Relaxed structures: Sr5CaO6

Films of Sr5CaO6 with (010) faces were cut to different thicknesses. Each has the bulk's composition, and bare surfaces. Indices refer to the conventional cell of the ordered crystal (C2/m). On the cubic axes of the simpler crystal in which Ca and Sr aren't told apart, (010) is of the type {110}. The in-plane lattice was held at the bulk's, and all atoms relaxed.

Sr5CaO6 (C2/m), relaxed in LDA (SIESTA):
{"group": "C2/m", "cell": {"a": 6.148, "b": 10.649, "c": 6.143, "beta": 109.48}, "sites": [["Ca", "2d", 0, 0.5, 0.5], ["O", "4i", 0.2418, 0.5, 0.2559], ["O", "8j", 0.2434, 0.3383, 0.7452], ["Sr", "2a", 0, 0, 0], ["Sr", "4g", 0, 0.3345, 0], ["Sr", "4h", 0, 0.1668, 0.5]]}

The (010) surface of Sr5CaO6 (C2/m), 5.4 Å film, relaxed in HSE06 (our DFT code):
12
Lattice="6.24 0.0001 0 -2.0825 5.8872 0 0 0 16.5884" pbc="T T F"
Sr 0 0 6.59
Sr 2.079 2.944 6.59
O 4.126 1.425 6.677
O 0.031 4.462 6.677
Ca 3.12 0 8.294
O 1.069 1.451 8.294
Sr -1.041 2.944 8.294
O 3.088 4.436 8.294
O 4.126 1.425 9.912
O 0.031 4.462 9.912
Sr 0 0 9.998
Sr 2.079 2.944 9.998

The (010) surface of Sr5CaO6 (C2/m), 5.4 Å film, relaxed in PBEsol (our DFT code):
12
Lattice="6.2022 0 0 -2.07 5.8517 0 0 0 16.5884" pbc="T T F"
Sr 0 0 6.595
Sr 2.066 2.926 6.595
O 4.099 1.413 6.693
O 0.033 4.438 6.693
Ca 3.101 0 8.294
O 1.063 1.442 8.294
Sr -1.035 2.926 8.294
O 3.069 4.41 8.294
O 4.099 1.413 9.896
O 0.033 4.438 9.896
Sr 0 0 9.993
Sr 2.066 2.926 9.993

The (010) surface of Sr5CaO6 (C2/m), 5.4 Å film, relaxed in r2SCAN (our DFT code):
12
Lattice="6.246 -0.0001 0 -2.0847 5.893 0 0 0 16.5884" pbc="T T F"
Sr 0 0 6.582
Sr 2.081 2.946 6.582
O 4.128 1.423 6.681
O 0.033 4.47 6.681
Ca 3.123 0 8.294
O 1.072 1.451 8.294
Sr -1.042 2.946 8.294
O 3.09 4.442 8.294
O 4.128 1.423 9.908
O 0.033 4.47 9.908
Sr 0 0 10.006
Sr 2.081 2.946 10.006

The (010) surface of Sr5CaO6 (C2/m), 5.4 Å film, relaxed in r2SCAN+D3(BJ) (our DFT code):
12
Lattice="6.2203 -0.0001 0 -2.0762 5.869 0 0 0 16.5884" pbc="T T F"
Sr 0 0 6.578
Sr 2.072 2.934 6.578
O 4.111 1.417 6.677
O 0.033 4.452 6.677
Ca 3.11 0 8.294
O 1.069 1.444 8.294
Sr -1.038 2.934 8.294
O 3.076 4.425 8.294
O 4.111 1.417 9.911
O 0.033 4.452 9.911
Sr 0 0 10.01
Sr 2.072 2.934 10.01

The (010) surface of Sr5CaO6 (C2/m), 5.4 Å film, relaxed in LDA (SIESTA):
12
Lattice="6.1431 0 0 -2.0503 5.7961 0 0 0 16.5884" pbc="T T F"
Sr 0 0 6.608
Sr 2.046 2.898 6.608
O 4.058 1.397 6.695
O 0.035 4.399 6.695
Ca 3.072 0 8.294
O 1.054 1.427 8.294
Sr -1.025 2.898 8.294
O 3.039 4.369 8.294
O 4.058 1.397 9.893
O 0.035 4.399 9.893
Sr 0 0 9.981
Sr 2.046 2.898 9.981

The (010) surface of Sr5CaO6 (C2/m), 10.8 Å film, relaxed in HSE06 (our DFT code):
24
Lattice="6.24 0.0001 0 -2.0825 5.8872 0 0 0 21.9644" pbc="T T F"
Sr 0 0 6.563
Sr 2.079 2.944 6.573
O 4.128 1.43 6.715
O 0.029 4.458 6.715
O 1.079 1.438 8.134
O 3.078 4.449 8.134
Ca 3.12 0 8.158
Sr -1.041 2.944 8.234
Sr 0 0 10.084
O 4.156 1.452 10.132
Sr 2.079 2.944 10.114
O 0.001 4.436 10.132
O 1.042 1.492 11.833
O 3.115 4.395 11.833
Sr 3.12 0 11.851
Sr -1.041 2.944 11.881
Sr 0 0 13.73
O 4.119 1.506 13.83
Ca 2.079 2.944 13.806
O 0.038 4.382 13.83
O 1.07 1.514 15.25
O 3.087 4.373 15.25
Sr 3.12 0 15.391
Sr -1.041 2.944 15.402

The (010) surface of Sr5CaO6 (C2/m), 10.8 Å film, relaxed in PBEsol (our DFT code):
24
Lattice="6.2022 0 0 -2.07 5.8517 0 0 0 21.9644" pbc="T T F"
Sr 0 0 6.58
Sr 2.066 2.926 6.589
O 4.101 1.418 6.753
O 0.031 4.433 6.753
O 1.072 1.43 8.15
O 3.06 4.422 8.15
Ca 3.101 0 8.186
Sr -1.035 2.926 8.26
Sr 0 0 10.085
O 4.131 1.442 10.143
Sr 2.066 2.926 10.112
O 0.002 4.409 10.143
O 1.037 1.483 11.821
O 3.096 4.368 11.821
Sr 3.101 0 11.852
Sr -1.035 2.926 11.879
Sr 0 0 13.705
O 4.095 1.496 13.815
Ca 2.066 2.926 13.778
O 0.037 4.356 13.815
O 1.066 1.508 15.212
O 3.066 4.344 15.212
Sr 3.101 0 15.375
Sr -1.035 2.926 15.384

The (010) surface of Sr5CaO6 (C2/m), 10.8 Å film, relaxed in r2SCAN (our DFT code):
24
Lattice="6.246 -0.0001 0 -2.0847 5.893 0 0 0 21.9644" pbc="T T F"
Sr 0 0 6.553
Sr 2.081 2.946 6.562
O 4.13 1.428 6.718
O 0.031 4.465 6.718
O 1.081 1.439 8.14
O 3.08 4.454 8.14
Ca 3.123 0 8.17
Sr -1.042 2.946 8.241
Sr 0 0 10.079
O 4.159 1.45 10.126
Sr 2.081 2.946 10.106
O 0.002 4.443 10.126
O 1.045 1.496 11.839
O 3.117 4.397 11.839
Sr 3.123 0 11.859
Sr -1.042 2.946 11.886
Sr 0 0 13.724
O 4.122 1.507 13.824
Ca 2.081 2.946 13.794
O 0.039 4.385 13.824
O 1.074 1.519 15.247
O 3.088 4.374 15.247
Sr 3.123 0 15.402
Sr -1.042 2.946 15.412

The (010) surface of Sr5CaO6 (C2/m), 10.8 Å film, relaxed in r2SCAN+D3(BJ) (our DFT code):
24
Lattice="6.2203 -0.0001 0 -2.0762 5.869 0 0 0 21.9644" pbc="T T F"
Sr 0 0 6.556
Sr 2.072 2.934 6.565
O 4.113 1.422 6.721
O 0.031 4.447 6.721
O 1.078 1.432 8.15
O 3.066 4.436 8.15
Ca 3.11 0 8.184
Sr -1.038 2.934 8.249
Sr 0 0 10.079
O 4.141 1.442 10.124
Sr 2.072 2.934 10.104
O 0.003 4.426 10.124
O 1.042 1.492 11.84
O 3.103 4.377 11.84
Sr 3.11 0 11.86
Sr -1.038 2.934 11.885
Sr 0 0 13.715
O 4.104 1.502 13.815
Ca 2.072 2.934 13.781
O 0.04 4.367 13.815
O 1.069 1.513 15.243
O 3.075 4.356 15.243
Sr 3.11 0 15.4
Sr -1.038 2.934 15.408

The (010) surface of Sr5CaO6 (C2/m), 10.8 Å film, relaxed in LDA (SIESTA):
24
Lattice="6.1431 0 0 -2.0503 5.7961 0 0 0 21.9644" pbc="T T F"
Sr 0 0 6.62
Sr 2.046 2.898 6.629
O 4.06 1.401 6.785
O 0.033 4.395 6.785
Ca 3.072 0 8.227
O 1.063 1.416 8.189
O 3.03 4.38 8.189
Sr -1.025 2.898 8.292
Sr 0 0 10.092
O 4.089 1.425 10.143
Sr 2.046 2.898 10.114
O 0.004 4.371 10.143
O 1.029 1.473 11.822
O 3.064 4.323 11.822
Sr 3.072 0 11.85
Sr -1.025 2.898 11.872
Sr 0 0 13.672
Ca 2.046 2.898 13.738
O 4.055 1.482 13.775
O 0.038 4.314 13.775
O 1.058 1.497 15.179
O 3.034 4.299 15.179
Sr 3.072 0 15.336
Sr -1.025 2.898 15.344

The (010) surface of Sr5CaO6 (C2/m), 16.1 Å film, relaxed in HSE06 (our DFT code):
36
Lattice="6.24 0.0001 0 -2.0825 5.8872 0 0 0 27.3403" pbc="T T F"
Sr 0 0 6.553
Sr 2.079 2.944 6.563
O 4.126 1.428 6.69
O 0.031 4.46 6.69
O 1.077 1.439 8.142
O 3.081 4.448 8.142
Ca 3.12 0 8.156
Sr -1.041 2.944 8.214
Sr 0 0 10.063
O 4.155 1.444 10.073
Sr 2.079 2.944 10.091
O 0.002 4.444 10.073
Sr 3.12 0 11.857
O 1.051 1.502 11.893
Sr -1.041 2.944 11.877
O 3.106 4.385 11.893
Sr 0 0 13.67
O 4.098 1.522 13.67
Ca 2.079 2.944 13.67
O 0.059 4.365 13.67
O 1.051 1.502 15.447
O 3.106 4.385 15.447
Sr 3.12 0 15.483
Sr -1.041 2.944 15.463
Sr 2.079 2.944 17.249
Sr 0 0 17.278
O 4.155 1.444 17.267
O 0.002 4.444 17.267
Sr -1.041 2.944 19.127
Ca 3.12 0 19.185
O 1.077 1.439 19.199
O 3.081 4.448 19.199
O 4.126 1.428 20.651
O 0.031 4.46 20.651
Sr 0 0 20.787
Sr 2.079 2.944 20.777

The (010) surface of Sr5CaO6 (C2/m), 16.1 Å film, relaxed in PBEsol (our DFT code):
36
Lattice="6.2022 0 0 -2.07 5.8517 0 0 0 27.3403" pbc="T T F"
Sr 0 0 6.588
Sr 2.066 2.926 6.597
O 4.099 1.416 6.741
O 0.033 4.435 6.741
Ca 3.101 0 8.198
O 1.07 1.431 8.175
O 3.063 4.421 8.175
Sr -1.035 2.926 8.253
Sr 0 0 10.083
O 4.129 1.434 10.097
Sr 2.066 2.926 10.109
O 0.003 4.417 10.097
Sr 3.101 0 11.87
O 1.046 1.494 11.903
Sr -1.035 2.926 11.887
O 3.086 4.358 11.903
Sr 0 0 13.67
O 4.073 1.514 13.67
Ca 2.066 2.926 13.67
O 0.059 4.337 13.67
O 1.046 1.494 15.437
O 3.086 4.358 15.437
Sr 3.101 0 15.47
Sr -1.035 2.926 15.453
O 4.129 1.434 17.243
Sr 2.066 2.926 17.231
O 0.003 4.417 17.243
Sr 0 0 17.257
Ca 3.101 0 19.143
Sr -1.035 2.926 19.088
O 1.07 1.431 19.166
O 3.063 4.421 19.166
O 4.099 1.416 20.599
O 0.033 4.435 20.599
Sr 2.066 2.926 20.743
Sr 0 0 20.753

The (010) surface of Sr5CaO6 (C2/m), 16.1 Å film, relaxed in r2SCAN (our DFT code):
36
Lattice="6.246 -0.0001 0 -2.0847 5.893 0 0 0 27.3403" pbc="T T F"
Sr 0 0 6.54
Sr 2.081 2.946 6.549
O 4.128 1.426 6.689
O 0.033 4.467 6.689
O 1.079 1.44 8.143
O 3.082 4.453 8.143
Ca 3.123 0 8.161
Sr -1.042 2.946 8.216
Sr 0 0 10.058
O 4.158 1.443 10.066
Sr 2.081 2.946 10.084
O 0.004 4.45 10.066
Sr 3.123 0 11.858
O 1.053 1.505 11.894
Sr -1.042 2.946 11.875
O 3.108 4.387 11.894
Sr 0 0 13.67
O 4.1 1.525 13.67
Ca 2.081 2.946 13.67
O 0.061 4.368 13.67
O 1.053 1.505 15.446
O 3.108 4.387 15.446
Sr 3.123 0 15.483
Sr -1.042 2.946 15.465
Sr 0 0 17.283
O 4.158 1.443 17.274
Sr 2.081 2.946 17.257
O 0.004 4.45 17.274
Sr -1.042 2.946 19.125
Ca 3.123 0 19.179
O 1.079 1.44 19.197
O 3.082 4.453 19.197
O 4.128 1.426 20.651
O 0.033 4.467 20.651
Sr 0 0 20.8
Sr 2.081 2.946 20.791

The (010) surface of Sr5CaO6 (C2/m), 16.1 Å film, relaxed in r2SCAN+D3(BJ) (our DFT code):
36
Lattice="6.2203 -0.0001 0 -2.0762 5.869 0 0 0 27.3403" pbc="T T F"
Sr 0 0 6.553
Sr 2.072 2.934 6.562
O 4.111 1.42 6.702
O 0.033 4.449 6.702
Ca 3.11 0 8.184
O 1.076 1.434 8.162
Sr -1.038 2.934 8.234
O 3.068 4.435 8.162
Sr 0 0 10.069
O 4.139 1.436 10.075
Sr 2.072 2.934 10.093
O 0.005 4.433 10.075
Sr 3.11 0 11.865
O 1.049 1.5 11.901
Sr -1.038 2.934 11.881
O 3.095 4.369 11.901
Sr 0 0 13.67
O 4.084 1.519 13.67
Ca 2.072 2.934 13.67
O 0.06 4.349 13.67
O 1.049 1.5 15.439
O 3.095 4.369 15.439
Sr 3.11 0 15.475
Sr -1.038 2.934 15.459
Sr 2.072 2.934 17.247
Sr 0 0 17.271
O 4.139 1.436 17.265
O 0.005 4.433 17.265
Sr -1.038 2.934 19.107
Ca 3.11 0 19.157
O 1.076 1.434 19.178
O 3.068 4.435 19.178
O 4.111 1.42 20.638
O 0.033 4.449 20.638
Sr 0 0 20.787
Sr 2.072 2.934 20.778

The (010) surface of Sr5CaO6 (C2/m), 16.1 Å film, relaxed in LDA (SIESTA):
36
Lattice="6.1431 0 0 -2.0503 5.7961 0 0 0 27.3403" pbc="T T F"
Sr 0 0 6.653
Sr 2.046 2.898 6.662
O 4.058 1.399 6.799
O 0.035 4.397 6.799
O 1.061 1.417 8.238
O 3.032 4.38 8.238
Ca 3.072 0 8.26
Sr -1.025 2.898 8.31
Sr 0 0 10.119
O 4.087 1.418 10.126
Sr 2.046 2.898 10.14
O 0.005 4.378 10.126
Sr 3.072 0 11.89
O 1.038 1.481 11.924
Sr -1.025 2.898 11.902
O 3.055 4.315 11.924
Sr 0 0 13.67
O 4.034 1.501 13.67
Ca 2.046 2.898 13.67
O 0.059 4.295 13.67
O 1.038 1.481 15.417
Sr -1.025 2.898 15.438
O 3.055 4.315 15.417
Sr 3.072 0 15.451
Sr 0 0 17.222
O 4.087 1.418 17.214
Sr 2.046 2.898 17.2
O 0.005 4.378 17.214
Sr -1.025 2.898 19.031
Ca 3.072 0 19.08
O 1.061 1.417 19.103
O 3.032 4.38 19.103
O 4.058 1.399 20.541
O 0.035 4.397 20.541
Sr 0 0 20.687
Sr 2.046 2.898 20.678
